Hf3ZrV2Re6 (P3m1)

Hf3ZrV2Re6 was built from Hf2VRe3 (P63/mmc; itself made from Zr2VRe3 by substitution) by replacing 25% of the Hf by Zr in an ordered pattern.

How was it computed?
Structure relaxed by PBE in the program Quantum ESPRESSO. Relaxed separately: the machine-learned potential SevenNet-l3i5.

Computing times, on virtual CPUs of a shared server
Method | k-points | One run
PBE (Quantum ESPRESSO) | 7×7×4 | 3.4 min on 8 CPUs
TPSS (VASP) | 7×7×4 | not given
SevenNet-l3i5 | n/a | under 1 s on 1 CPU
One run is the wall time to compute the 12-atom cell from scratch, at fixed geometry with those k-points, plus any analysis of its bands, orbitals and charges, which differs between methods.

The density of states is a broadened average over interpolated bands, and can be 20% or more from the value at the Fermi level itself.

Where are the atoms?
{"space_group": "P3m1 (No. 156)", "abc_angstrom": [5.294, 5.294, 8.462], "angles": [90, 90, 120], "sites": [["V", "1a", 0, 0, 0.9998], ["V", "1a", 0, 0, 0.5002], ["Zr", "1c", 0.6667, 0.3333, 0.9376], ["Hf", "1b", 0.3333, 0.6667, 0.0625], ["Hf", "1b", 0.3333, 0.6667, 0.4378], ["Hf", "1c", 0.6667, 0.3333, 0.5618], ["Re", "3d", 0.1693, 0.3386, 0.7494], ["Re", "3d", 0.3383, 0.1692, 0.2507]]}

What is known of its stability?
At 0 K, SevenNet-l3i5 finds no imaginary vibration in a supercell of 48 atoms.

What does the calculation predict?
Method | Formation energy (eV/atom) | Volume per atom (Å³) | Bulk modulus (GPa) | Density of states within 0.4 eV of E_F (states/eV per atom)
PBE | −0.410 | 17.12 | n/a | 0.77
SevenNet-l3i5 | −0.411 | 17.23 | 232 | n/a

It has no band gap in PBE, and the states at the Fermi level are mainly Re d and V d.